Magnetic moments of La6Fe6P17 (I-43m)

The starting structure is that of La6Pd6P17 (I-43m), with Pd replaced by Fe.

VASP relaxed the atoms and the lattice in PBE, with PBE PAW potentials (P, Fe_pv, La), a 520 eV cutoff, Gaussian smearing of 0.1 eV and 4×4×4 k-points along the computed cell's own vectors. The spins are collinear and spin–orbit coupling is left out, so no moment has an orbital part. An atom's moment is the part within a sphere round it, so the atoms' moments needn't add up to the cell's. In a test, such moments on V to Ni lay typically 0.2 to 0.4 μB from measured ordered moments. In a test, a search of spin orders like the one below ended with antiparallel spins for three in four known antiferromagnets, and with parallel ones for seven in eight ferromagnets.

Computing times, on virtual CPUs of a shared server
Method | k-points | Work | Runs | Total CPU time
PBE (VASP) | 4×4×4 | 1 cell of 29 atoms, relaxed | 5 | 7.5 h
A total includes any relaxation, mostly from another method's geometry, and further runs for band edges, spin states, other properties or references, whose cells and meshes can differ.

A machine-learned potential finds that the relaxed structure, once disturbed, distorts and gains about 8 meV per atom or more. The PBE formation energy is against the pure elements, each relaxed by the same method, and has no fitted corrections. In a test on known compounds, such values lay typically 0.05 eV per atom from measured enthalpies, and over 0.18 in one case of ten. It doesn't show whether the crystal is stable against other compounds.

The crystal is cubic, I-43m (No. 217), with a = 10.239 Å. These and the sites are of the conventional cell, and the computed one has 29 atoms.

Element | Site | Position | Spin moment in PBE (μB)
P | 24g | 0.1943, 0.1943, 0.4291 | −0.01
P | 8c | 0.2103, 0.2103, 0.2103 | 0.00
P | 2a | 0, 0, 0 | 0.01
Fe | 12d | 0, 1/4, 1/2 | 0.81
La | 12e | 0, 0, 0.2896 | 0.00

Net spin moment of the 29-atom cell: PBE gives 4.95 μB
Formation energy: PBE gives −0.775 eV/atom
Volume: PBE gives 18.51 Å³ per atom

In PBE the state given has parallel spins, and no gap or one of under 0.1 eV. Its spins started with sizes of 3 μB on Fe. The crystal was first relaxed from a start with parallel spins, and two other patterns of signs were then tried at that geometry. The first state is the one given. The nearest other had antiparallel spins that don't cancel, with a net moment of 4.51 μB for this cell, and lay 1 meV per atom of Fe above it. So small a difference leaves the true order open. The relaxation kept the symmetry of the atoms and their starting spins. Any distortions of under 0.02 Å were then averaged out.